Relaxed structures: WIr3

In WIr3, one Ir atom in 18 was replaced by Rh, Pd or In. All runs used one cell of 24 atoms, in which the atoms and the lattice relaxed.

WIr3 (P63/mmc), relaxed in optPBE-vdW (VASP):
{"group": "P6_3/mmc", "cell": {"a": 5.571, "c": 4.444}, "sites": [["Ir", "6h", 0.1666, 0.3332, 0.25], ["W", "2d", "1/3", "2/3", 0.75]]}

WIr3 (P63/mmc), relaxed in r2SCAN+SOC (our DFT code):
{"group": "P6_3/mmc", "cell": {"a": 5.509, "c": 4.396}, "sites": [["Ir", "6h", 0.1664, 0.3328, 0.75], ["W", "2c", "1/3", "2/3", 0.25]]}

Rh substituting for Ir in WIr3 (P63/mmc), 1 in 18, relaxed in r2SCAN (our DFT code):
24
Lattice="5.5084 0 4.3943 -2.7541 4.7666 4.3942 -2.7541 -4.7666 4.3942" pbc="T T T"
Ir -1.373 -0.795 3.292
Ir 1.375 -0.795 3.291
Ir 0.003 1.582 3.3
Ir -1.382 -3.97 5.488
W -2.749 -1.585 5.493
Rh 0 -1.59 5.493
W 2.749 -1.585 5.493
Ir -1.375 0.795 5.492
Ir 1.375 0.795 5.494
Ir 4.135 0.796 5.489
Ir -2.757 3.18 5.493
W 0 3.18 5.493
W -0.001 -3.175 7.691
Ir 2.754 -3.18 7.69
Ir -4.133 -0.796 7.691
Ir -1.375 -0.795 7.694
Ir 1.373 -0.795 7.694
W -2.753 1.591 7.689
Ir -0.003 1.582 7.686
W 2.754 1.587 7.69
Ir 1.379 3.97 7.689
Ir 0.003 -1.586 9.887
Ir -1.372 0.796 9.892
Ir 1.373 0.796 9.891

Rh substituting for Ir in WIr3 (P63/mmc), 1 in 18, relaxed in PBEsol (our DFT code):
24
Lattice="5.4882 0 4.3801 -2.7441 4.7501 4.3801 -2.7441 -4.7501 4.3801" pbc="T T T"
Ir -1.367 -0.792 3.282
Ir 1.368 -0.792 3.282
Ir 0.003 1.577 3.289
Ir -1.377 -3.957 5.471
W -2.739 -1.58 5.475
Rh 0 -1.584 5.475
W 2.739 -1.58 5.475
Ir -1.369 0.791 5.474
Ir 1.369 0.791 5.476
Ir 4.121 0.792 5.472
Ir -2.747 3.169 5.475
W 0 3.169 5.475
W -0.001 -3.164 7.665
Ir 2.744 -3.169 7.665
Ir -4.118 -0.793 7.666
Ir -1.368 -0.792 7.668
Ir 1.367 -0.792 7.668
W -2.743 1.586 7.665
Ir -0.003 1.577 7.661
W 2.744 1.581 7.665
Ir 1.374 3.958 7.664
Ir 0.003 -1.581 9.855
Ir -1.367 0.793 9.86
Ir 1.368 0.792 9.859

Rh substituting for Ir in WIr3 (P63/mmc), 1 in 18, relaxed in optPBE-vdW (VASP):
24
Lattice="5.5697 0 4.441 -2.7848 4.8203 4.4409 -2.7848 -4.8203 4.4409" pbc="T T T"
Ir -1.39 -0.805 3.328
Ir 1.391 -0.805 3.328
Ir 0.003 1.602 3.335
Ir -1.395 -4.013 5.547
Ir 4.18 0.805 5.548
W -2.78 -1.603 5.551
Rh 0 -1.609 5.551
W 2.78 -1.603 5.551
Ir -1.392 0.803 5.55
Ir 1.392 0.803 5.552
Ir -2.788 3.214 5.551
W 0 3.216 5.551
W -0.001 -3.211 7.772
Ir 2.785 -3.214 7.772
Ir -4.177 -0.806 7.773
Ir -1.391 -0.805 7.774
Ir 1.39 -0.805 7.774
W -2.784 1.61 7.771
Ir -0.003 1.602 7.767
W 2.785 1.604 7.772
Ir 1.392 4.015 7.77
Ir 0.003 -1.607 9.992
Ir -1.39 0.807 9.997
Ir 1.39 0.805 9.995

Rh substituting for Ir in WIr3 (P63/mmc), 1 in 18, relaxed in r2SCAN+SOC (our DFT code):
24
Lattice="5.5083 0 4.3936 -2.7541 4.7673 4.3935 -2.7541 -4.7673 4.3935" pbc="T T T"
Ir -1.373 -0.795 3.291
Ir 1.375 -0.795 3.29
Ir 0.003 1.583 3.299
Ir -1.381 -3.971 5.487
W -2.749 -1.585 5.492
Rh 0 -1.59 5.492
W 2.75 -1.585 5.492
Ir -1.375 0.794 5.491
Ir 1.375 0.794 5.493
Ir 4.135 0.796 5.488
Ir -2.757 3.18 5.492
W 0 3.181 5.492
W -0.001 -3.176 7.69
Ir 2.754 -3.179 7.689
Ir -4.133 -0.796 7.69
Ir -1.374 -0.795 7.693
Ir 1.373 -0.795 7.693
W -2.753 1.591 7.688
Ir -0.003 1.583 7.685
W 2.754 1.587 7.689
Ir 1.378 3.971 7.687
Ir 0.003 -1.587 9.885
Ir -1.373 0.797 9.891
Ir 1.373 0.796 9.889

Rh substituting for Ir in WIr3 (P63/mmc), 1 in 18, relaxed in HSE06 (our DFT code):
24
Lattice="5.4837 0 4.3735 -2.7419 4.7451 4.3736 -2.7419 -4.7451 4.3736" pbc="T T T"
Ir -1.367 -0.791 3.273
Ir 1.369 -0.79 3.273
Ir 0.004 1.573 3.286
Ir -1.378 -3.952 5.46
W -2.735 -1.577 5.467
Rh 0 -1.586 5.467
W 2.735 -1.577 5.467
Ir -1.369 0.791 5.466
Ir 1.369 0.791 5.468
Ir 4.117 0.793 5.462
Ir -2.745 3.166 5.468
W 0 3.166 5.467
Ir -0.004 1.573 7.648
W -0.001 -3.16 7.653
Ir 2.742 -3.166 7.654
Ir -4.114 -0.794 7.655
Ir -1.37 -0.79 7.661
Ir 1.367 -0.791 7.66
W -2.741 1.585 7.655
W 2.742 1.579 7.654
Ir 1.372 3.951 7.652
Ir 0.003 -1.579 9.84
Ir -1.364 0.793 9.847
Ir 1.366 0.793 9.845

Rh substituting for Ir in WIr3 (P63/mmc), 1 in 18, relaxed in HSEsol (our DFT code):
24
Lattice="5.4527 0 4.35 -2.7264 4.7181 4.3501 -2.7264 -4.7181 4.3501" pbc="T T T"
Ir -1.359 -0.786 3.257
Ir 1.361 -0.786 3.256
Ir 0.004 1.564 3.268
Ir -1.37 -3.93 5.431
W -2.719 -1.568 5.437
Rh 0 -1.576 5.438
W 2.719 -1.568 5.438
Ir -1.361 0.786 5.437
Ir 1.36 0.786 5.439
Ir 4.094 0.788 5.433
Ir -2.729 3.149 5.438
W 0 3.148 5.438
W -0.001 -3.141 7.611
Ir 2.726 -3.149 7.613
Ir -4.091 -0.789 7.614
Ir -1.361 -0.786 7.619
Ir 1.359 -0.786 7.619
W -2.725 1.577 7.614
Ir -0.004 1.564 7.607
W 2.726 1.57 7.613
Ir 1.365 3.929 7.611
Ir 0.003 -1.569 9.787
Ir -1.356 0.788 9.794
Ir 1.358 0.788 9.792

Pd substituting for Ir in WIr3 (P63/mmc), 1 in 18, relaxed in r2SCAN (our DFT code):
24
Lattice="5.5159 0 4.4025 -2.7579 4.7652 4.4024 -2.7579 -4.7652 4.4024" pbc="T T T"
Ir -1.386 -0.796 3.278
Ir 1.385 -0.795 3.278
Ir 0.007 1.573 3.312
Ir -1.396 -3.968 5.491
W -2.763 -1.581 5.506
Pd 0 -1.598 5.503
W 2.763 -1.581 5.5
Ir -1.382 0.806 5.5
Ir 1.382 0.806 5.506
Ir 4.147 0.803 5.493
Ir -2.763 3.18 5.505
W 0 3.184 5.503
W -0.004 -3.182 7.721
Ir 2.758 -3.181 7.704
Ir -4.139 -0.8 7.705
Ir -1.385 -0.795 7.728
Ir 1.386 -0.796 7.728
W -2.754 1.583 7.687
Ir -0.007 1.573 7.694
W 2.758 1.585 7.704
Ir 1.381 3.965 7.703
Ir 0.005 -1.585 9.903
Ir -1.362 0.797 9.918
Ir 1.369 0.803 9.915

Pd substituting for Ir in WIr3 (P63/mmc), 1 in 18, relaxed in PBEsol (our DFT code):
24
Lattice="5.495 0 4.3875 -2.7475 4.7492 4.3875 -2.7475 -4.7492 4.3875" pbc="T T T"
Ir -1.378 -0.792 3.27
Ir 1.378 -0.791 3.27
Ir 0.006 1.57 3.299
Ir -1.389 -3.957 5.474
W -2.751 -1.576 5.487
Pd 0 -1.593 5.484
W 2.751 -1.576 5.481
Ir -1.375 0.801 5.482
Ir 1.375 0.801 5.487
Ir 4.131 0.798 5.476
Ir -2.752 3.169 5.486
W 0 3.174 5.484
W -0.003 -3.171 7.694
Ir 2.747 -3.169 7.678
Ir -4.124 -0.796 7.679
Ir -1.378 -0.791 7.699
Ir 1.378 -0.792 7.699
W -2.744 1.578 7.663
Ir -0.006 1.57 7.669
W 2.747 1.579 7.678
Ir 1.376 3.954 7.678
Ir 0.005 -1.581 9.87
Ir -1.358 0.792 9.883
Ir 1.364 0.798 9.88

Pd substituting for Ir in WIr3 (P63/mmc), 1 in 18, relaxed in optPBE-vdW (VASP):
24
Lattice="5.5773 0 4.449 -2.7887 4.8195 4.4491 -2.7887 -4.8195 4.4491" pbc="T T T"
Ir -1.402 -0.806 3.315
Ir 1.401 -0.805 3.315
Ir 0.007 1.595 3.346
Ir -1.409 -4.012 5.549
W -2.793 -1.599 5.564
Pd 0 -1.617 5.561
W 2.793 -1.599 5.558
Ir -1.399 0.814 5.558
Ir 1.399 0.814 5.565
Ir 4.192 0.812 5.552
Ir -2.794 3.213 5.563
W 0 3.221 5.561
W -0.004 -3.219 7.803
Ir 2.789 -3.214 7.786
Ir -4.183 -0.809 7.787
Ir -1.401 -0.805 7.808
Ir 1.402 -0.806 7.807
W -2.785 1.601 7.769
Ir -0.007 1.595 7.776
W 2.789 1.602 7.786
Ir 1.395 4.01 7.785
Ir 0.006 -1.606 10.008
Ir -1.38 0.808 10.022
Ir 1.385 0.812 10.02

Pd substituting for Ir in WIr3 (P63/mmc), 1 in 18, relaxed in r2SCAN+SOC (our DFT code):
24
Lattice="5.5157 0 4.402 -2.7575 4.7667 4.4015 -2.7575 -4.7667 4.4015" pbc="T T T"
Ir -1.386 -0.796 3.277
Ir 1.385 -0.796 3.277
Ir 0.007 1.575 3.31
Ir -1.395 -3.97 5.489
W -2.761 -1.581 5.505
Pd 0 -1.599 5.502
W 2.762 -1.581 5.499
Ir -1.382 0.806 5.499
Ir 1.383 0.806 5.505
Ir 4.147 0.803 5.492
Ir -2.763 3.18 5.504
W 0 3.186 5.502
W -0.004 -3.183 7.72
Ir 2.758 -3.18 7.703
Ir -4.138 -0.8 7.704
Ir -1.384 -0.796 7.727
Ir 1.386 -0.796 7.727
W -2.753 1.583 7.686
Ir -0.007 1.575 7.694
W 2.758 1.584 7.703
Ir 1.381 3.967 7.702
Ir 0.006 -1.586 9.902
Ir -1.362 0.797 9.916
Ir 1.37 0.803 9.915

Pd substituting for Ir in WIr3 (P63/mmc), 1 in 18, relaxed in HSE06 (our DFT code):
24
Lattice="5.4921 0 4.3827 -2.746 4.7441 4.3826 -2.746 -4.7441 4.3826" pbc="T T T"
Ir -1.384 -0.792 3.255
Ir 1.382 -0.791 3.256
Ir 0.009 1.562 3.3
Ir -1.397 -3.949 5.464
W -2.747 -1.572 5.482
Pd 0 -1.599 5.478
W 2.747 -1.572 5.475
Ir -1.378 0.802 5.476
Ir 1.378 0.802 5.481
Ir 4.132 0.802 5.464
Ir -2.751 3.167 5.483
W 0 3.172 5.478
W -0.006 -3.166 7.684
Ir 2.746 -3.169 7.67
Ir -4.122 -0.799 7.67
Ir -1.382 -0.791 7.701
Ir 1.384 -0.792 7.702
W -2.74 1.579 7.655
Ir -0.008 1.562 7.656
W 2.746 1.577 7.67
Ir 1.376 3.945 7.669
Ir 0.006 -1.577 9.856
Ir -1.349 0.795 9.875
Ir 1.36 0.802 9.875

Pd substituting for Ir in WIr3 (P63/mmc), 1 in 18, relaxed in HSEsol (our DFT code):
24
Lattice="5.4604 0 4.3587 -2.7303 4.717 4.3588 -2.7303 -4.717 4.3588" pbc="T T T"
Ir -1.374 -0.787 3.239
Ir 1.373 -0.786 3.24
Ir 0.008 1.553 3.282
Ir -1.387 -3.927 5.435
Pd 0 -1.588 5.448
W 2.731 -1.564 5.445
Ir -1.369 0.797 5.446
Ir 4.107 0.797 5.435
W 0 3.153 5.448
W -2.731 -1.564 5.452
Ir 1.369 0.797 5.451
Ir -2.735 3.15 5.453
Ir 2.73 -3.151 7.628
W -0.005 -3.146 7.641
Ir -4.098 -0.793 7.628
W -2.725 1.571 7.614
Ir -0.008 1.553 7.615
W 2.73 1.569 7.628
Ir 1.368 3.924 7.628
Ir -1.373 -0.786 7.657
Ir 1.374 -0.787 7.658
Ir 0.005 -1.567 9.802
Ir -1.343 0.79 9.821
Ir 1.353 0.797 9.82

In substituting for Ir in WIr3 (P63/mmc), 1 in 18, relaxed in r2SCAN (our DFT code):
24
Lattice="5.5406 0 4.431 -2.7712 4.7782 4.4321 -2.7712 -4.7782 4.4321" pbc="T T T"
Ir -1.417 -0.82 3.291
Ir 1.411 -0.813 3.285
Ir 0.003 1.577 3.319
Ir -1.413 -3.967 5.533
W 2.829 -1.609 5.526
In -0.001 -1.533 5.54
Ir -1.413 0.842 5.532
Ir 1.411 0.842 5.547
Ir 4.174 0.804 5.538
W -0.001 3.192 5.54
W -2.831 -1.609 5.553
Ir -2.792 3.2 5.551
W -2.766 1.555 7.682
Ir 1.39 3.982 7.745
W -0.007 -3.223 7.83
Ir 2.77 -3.188 7.755
Ir -4.163 -0.796 7.767
Ir -1.412 -0.813 7.795
Ir 1.415 -0.82 7.788
Ir -0.005 1.577 7.761
W 2.77 1.584 7.755
Ir 0.02 -1.578 9.96
Ir -1.359 0.811 9.978
Ir 1.365 0.804 9.973

In substituting for Ir in WIr3 (P63/mmc), 1 in 18, relaxed in PBEsol (our DFT code):
24
Lattice="5.5191 0 4.4153 -2.7601 4.7626 4.416 -2.7601 -4.7626 4.416" pbc="T T T"
Ir -1.41 -0.814 3.279
Ir 1.403 -0.808 3.274
Ir 0.003 1.572 3.308
Ir -1.408 -3.96 5.513
W -2.816 -1.601 5.533
W 2.815 -1.601 5.506
In 0 -1.536 5.52
Ir -1.404 0.837 5.513
Ir 1.403 0.837 5.526
Ir 4.157 0.801 5.517
Ir -2.779 3.188 5.531
W 0 3.183 5.52
Ir 2.759 -3.177 7.727
Ir -4.147 -0.793 7.737
W -2.756 1.553 7.659
Ir -0.004 1.572 7.731
W 2.759 1.58 7.727
Ir 1.386 3.97 7.719
W -0.005 -3.21 7.797
Ir -1.404 -0.808 7.766
Ir 1.409 -0.814 7.761
Ir 0.018 -1.575 9.925
Ir -1.353 0.802 9.942
Ir 1.361 0.801 9.938

In substituting for Ir in WIr3 (P63/mmc), 1 in 18, relaxed in optPBE-vdW (VASP):
24
Lattice="5.6032 0 4.4781 -2.8024 4.832 4.479 -2.8024 -4.832 4.479" pbc="T T T"
Ir -1.433 -0.83 3.328
Ir 1.429 -0.823 3.32
Ir 0.004 1.597 3.355
Ir -1.426 -4.01 5.592
W -2.864 -1.626 5.612
In -0.001 -1.552 5.598
W 2.863 -1.626 5.585
Ir 4.219 0.813 5.597
Ir -1.429 0.851 5.59
Ir 1.427 0.851 5.607
Ir -2.823 3.234 5.61
W -0.001 3.227 5.598
Ir 2.801 -3.222 7.837
Ir -4.209 -0.805 7.85
W -2.798 1.572 7.763
Ir -0.005 1.597 7.842
W 2.801 1.602 7.837
Ir 1.405 4.027 7.826
W -0.006 -3.26 7.913
Ir -1.43 -0.823 7.877
Ir 1.432 -0.83 7.869
Ir 0.02 -1.598 10.066
Ir -1.378 0.822 10.084
Ir 1.383 0.813 10.078

In substituting for Ir in WIr3 (P63/mmc), 1 in 18, relaxed in r2SCAN+SOC (our DFT code):
24
Lattice="5.5405 0 4.4299 -2.7712 4.7796 4.4311 -2.7712 -4.7796 4.4311" pbc="T T T"
Ir -1.416 -0.82 3.291
Ir 1.411 -0.814 3.284
Ir 0.004 1.578 3.318
Ir -1.412 -3.968 5.531
W 2.828 -1.61 5.525
In -0.001 -1.534 5.538
Ir -1.413 0.842 5.53
Ir 1.412 0.842 5.547
Ir 4.172 0.804 5.537
Ir -2.793 3.2 5.549
W -0.001 3.194 5.538
W -2.83 -1.61 5.552
W -2.766 1.556 7.68
Ir 1.39 3.983 7.742
W -0.007 -3.223 7.828
Ir 2.769 -3.188 7.753
Ir -4.163 -0.797 7.766
Ir -1.413 -0.814 7.793
Ir 1.415 -0.82 7.786
Ir -0.005 1.578 7.758
W 2.769 1.585 7.753
Ir 0.02 -1.579 9.959
Ir -1.361 0.811 9.977
Ir 1.367 0.804 9.97

In substituting for Ir in WIr3 (P63/mmc), 1 in 18, relaxed in HSE06 (our DFT code):
24
Lattice="5.5171 0 4.4114 -2.7599 4.7573 4.4131 -2.7599 -4.7573 4.4131" pbc="T T T"
Ir -1.412 -0.82 3.277
Ir 1.406 -0.81 3.27
Ir 0.003 1.571 3.299
Ir -1.412 -3.948 5.512
W -2.82 -1.604 5.528
W 2.818 -1.604 5.503
In -0.001 -1.52 5.516
Ir -1.412 0.839 5.508
Ir 1.41 0.839 5.523
Ir 4.16 0.8 5.515
Ir -2.784 3.188 5.532
W -0.001 3.181 5.516
W -2.753 1.547 7.647
Ir 2.757 -3.173 7.721
Ir -4.146 -0.793 7.735
Ir -0.006 1.571 7.732
W 2.757 1.575 7.721
Ir 1.384 3.964 7.71
W -0.009 -3.21 7.798
Ir -1.408 -0.81 7.762
Ir 1.41 -0.82 7.755
Ir 0.022 -1.57 9.912
Ir -1.35 0.809 9.932
Ir 1.355 0.8 9.928

In substituting for Ir in WIr3 (P63/mmc), 1 in 18, relaxed in HSEsol (our DFT code):
24
Lattice="5.4847 0 4.3865 -2.7435 4.7306 4.388 -2.7435 -4.7306 4.388" pbc="T T T"
Ir -1.402 -0.814 3.258
Ir 1.396 -0.805 3.252
Ir 0.003 1.562 3.281
Ir -1.403 -3.929 5.48
W -2.801 -1.594 5.497
W 2.799 -1.594 5.472
In -0.001 -1.514 5.484
Ir -1.402 0.832 5.478
Ir 1.4 0.832 5.491
Ir 4.135 0.796 5.483
Ir -2.766 3.169 5.5
W -0.001 3.163 5.484
W -2.737 1.54 7.607
Ir 2.741 -3.155 7.678
Ir -4.122 -0.789 7.689
Ir -1.398 -0.805 7.717
Ir 1.4 -0.814 7.711
Ir -0.005 1.562 7.687
W 2.741 1.567 7.678
Ir 1.377 3.942 7.667
W -0.009 -3.19 7.75
Ir 0.021 -1.561 9.857
Ir -1.342 0.802 9.876
Ir 1.348 0.796 9.872
